Relaxed structures: GeSi2N4

In GeSi2N4, one Ge atom in 4 (site 1 of 2) was replaced by Al, Ga or Sb. All runs used one cell of 28 atoms, in which the atoms and the lattice relaxed.

GeSi2N4 (Pm), relaxed in r2SCAN (VASP):
{"group": "Pm", "cell": {"a": 7.741, "b": 2.963, "c": 7.754, "beta": 119.8}, "sites": [["Ge", "1a", 0.1794, 0, 0.4096], ["Ge", "1b", 0.7629, 0.5, 0.1707], ["N", "1a", 0.3356, 0, 0.2931], ["N", "1a", 0.3407, 0, 0.6787], ["N", "1a", 0.6973, 0, 0.0184], ["N", "1a", 0.9694, 0, 0.672], ["N", "1b", 0.0295, 0.5, 0.3347], ["N", "1b", 0.2988, 0.5, 0.969], ["N", "1b", 0.6632, 0.5, 0.34], ["N", "1b", 0.6676, 0.5, 0.6977], ["Si", "1a", 0.2306, 0, 0.8272], ["Si", "1a", 0.5938, 0, 0.7651], ["Si", "1b", 0.4061, 0.5, 0.2282], ["Si", "1b", 0.8252, 0.5, 0.5957]]}

Al substituting for Ge (site 1 of 2) in GeSi2N4 (Pm), 1 in 4, spin-polarized, relaxed in r2SCAN (VASP):
28
Lattice="0 -5.9169 0 7.7538 0 -0.0286 3.8522 2.9585 6.7256" pbc="T T T"
N 5.347 -2.958 0.196
N 5.335 0 0.198
Si 5.295 -4.435 1.166
Si 5.295 -1.482 1.166
Ge 2.234 -4.44 1.547
Ge 2.234 -1.477 1.547
N 1.315 0 2.032
N 1.321 -2.958 2.054
N 6.696 -4.438 2.223
N 6.696 -1.479 2.223
N 3.93 -4.428 2.251
N 3.93 -1.488 2.251
Si 7.507 -2.958 2.708
Si 7.515 0 2.719
Si 4.052 -1.466 3.988
Si 4.052 1.466 3.988
N 4.826 -2.958 4.444
N 7.794 -2.958 4.426
N 4.811 0 4.44
N 7.812 0 4.416
N 10.211 -1.484 4.701
N 10.211 1.484 4.701
Si 9.384 -2.958 5.168
Si 9.378 0 5.16
Ge 6.309 -2.958 5.539
Al 6.312 0 5.489
N 6.342 -1.471 6.507
N 6.342 1.471 6.507

Al substituting for Ge (site 1 of 2) in GeSi2N4 (Pm), 1 in 4, spin-polarized, relaxed in PBEsol (VASP):
28
Lattice="0 -5.9284 0 7.7672 0 -0.032 3.8559 2.9642 6.7382" pbc="T T T"
N 5.351 -2.964 0.184
N 5.339 0 0.187
Si 5.294 -4.443 1.156
Si 5.294 -1.485 1.156
Ge 2.23 -4.448 1.56
Ge 2.23 -1.48 1.56
N 1.309 0 2.039
N 1.317 -2.964 2.065
N 6.696 -4.447 2.221
N 6.696 -1.482 2.221
N 3.931 -4.435 2.253
N 3.931 -1.493 2.253
Si 7.505 -2.964 2.717
Si 7.514 0 2.728
Si 4.068 -1.471 3.995
Si 4.068 1.471 3.995
N 7.802 -2.964 4.434
N 4.832 0 4.447
N 7.825 0 4.421
N 4.849 -2.964 4.452
N 10.235 -1.487 4.702
N 10.235 1.487 4.702
Si 9.398 -2.964 5.163
Si 9.392 0 5.153
Al 6.339 0 5.504
Ge 6.33 -2.964 5.557
N 6.357 -1.475 6.53
N 6.357 1.475 6.53

Ga substituting for Ge (site 1 of 2) in GeSi2N4 (Pm), 1 in 4, spin-polarized, relaxed in r2SCAN (VASP):
28
Lattice="0 -5.9322 0 7.7734 0 -0.0268 3.8636 2.9661 6.741" pbc="T T T"
N 5.36 -2.966 0.197
N 5.35 0 0.205
Si 5.302 -4.446 1.172
Si 5.302 -1.486 1.172
Ge 2.242 -4.452 1.565
Ge 2.242 -1.48 1.565
N 1.319 -2.966 2.048
N 1.319 0 2.032
N 6.711 -4.45 2.229
N 6.711 -1.483 2.229
N 3.938 -4.431 2.259
N 3.938 -1.501 2.259
Si 7.525 -2.966 2.712
Si 7.536 0 2.709
Si 4.054 -1.479 3.993
Si 4.054 1.479 3.993
N 7.813 -2.966 4.434
N 4.788 0 4.43
N 7.868 0 4.4
N 4.837 -2.966 4.457
N 10.236 -1.494 4.718
N 10.236 1.494 4.718
Si 9.402 -2.966 5.188
Si 9.418 0 5.178
Ge 6.324 -2.966 5.544
Ga 6.333 0 5.504
N 6.38 -1.507 6.545
N 6.38 1.507 6.545

Ga substituting for Ge (site 1 of 2) in GeSi2N4 (Pm), 1 in 4, spin-polarized, relaxed in PBEsol (VASP):
28
Lattice="0 -5.9411 0 7.7844 0 -0.0291 3.867 2.9706 6.7503" pbc="T T T"
N 5.364 -2.971 0.185
N 5.352 0 0.193
Si 5.299 -4.452 1.161
Si 5.299 -1.489 1.161
Ge 2.237 -4.458 1.576
Ge 2.237 -1.483 1.576
N 1.313 0 2.038
N 1.313 -2.971 2.055
N 6.708 -4.456 2.226
N 6.708 -1.485 2.226
N 3.939 -4.437 2.262
N 3.939 -1.505 2.262
Si 7.52 -2.971 2.718
Si 7.532 0 2.72
Si 4.071 -1.482 4
Si 4.071 1.482 4
N 7.819 -2.971 4.44
N 4.814 0 4.44
N 7.871 0 4.407
N 4.86 -2.971 4.465
N 10.257 -1.496 4.715
N 10.257 1.496 4.715
Si 9.415 -2.971 5.179
Si 9.427 0 5.168
Ga 6.356 0 5.52
Ge 6.345 -2.971 5.56
N 6.399 -1.507 6.563
N 6.399 1.507 6.563

Sb substituting for Ge (site 1 of 2) in GeSi2N4 (Pm), 1 in 4, spin-polarized, relaxed in r2SCAN (VASP):
28
Lattice="0 -5.9564 0 8.0399 0 -0.0481 3.977 2.9782 6.614" pbc="T T T"
N 5.512 -2.978 0.198
N 5.459 0 0.215
Si 5.466 -4.468 1.169
Si 5.466 -1.488 1.169
Ge 2.372 -4.457 1.563
Ge 2.372 -1.499 1.563
N 1.38 0 1.808
N 1.374 -2.978 1.968
N 6.971 -4.476 2.115
N 6.971 -1.48 2.115
N 4.082 -4.451 2.273
N 4.082 -1.505 2.273
Si 7.876 0 2.517
Si 7.806 -2.978 2.589
Si 4.076 -1.521 4.016
Si 4.076 1.521 4.016
N 8.355 0 4.164
N 8.035 -2.978 4.304
N 4.93 -2.978 4.505
N 10.51 -1.553 4.62
N 10.51 1.553 4.62
N 4.572 0 4.651
Si 9.61 -2.978 5.072
Sb 6.586 0 5.147
Si 9.794 0 5.07
Ge 6.552 -2.978 5.395
N 6.722 -1.5 6.405
N 6.722 1.5 6.405

Sb substituting for Ge (site 1 of 2) in GeSi2N4 (Pm), 1 in 4, spin-polarized, relaxed in PBEsol (VASP):
28
Lattice="0 -5.9642 0 8.0455 0 -0.0485 3.9796 2.9821 6.6343" pbc="T T T"
N 5.521 -2.982 0.188
N 5.465 0 0.207
Si 5.458 -4.473 1.162
Si 5.458 -1.491 1.162
Ge 2.364 -4.462 1.577
Ge 2.364 -1.502 1.577
N 1.368 0 1.803
N 1.363 -2.982 1.978
N 6.957 -4.483 2.129
N 6.957 -1.482 2.129
N 4.079 -4.454 2.277
N 4.079 -1.51 2.277
Si 7.867 0 2.523
Si 7.795 -2.982 2.604
Si 4.09 -1.525 4.023
Si 4.09 1.525 4.023
N 8.367 0 4.169
N 8.034 -2.982 4.322
N 4.949 -2.982 4.519
N 10.523 -1.558 4.624
N 10.523 1.558 4.624
N 4.579 0 4.667
Si 9.615 -2.982 5.079
Si 9.815 0 5.077
Sb 6.604 0 5.172
Ge 6.562 -2.982 5.427
N 6.753 -1.505 6.442
N 6.753 1.505 6.442
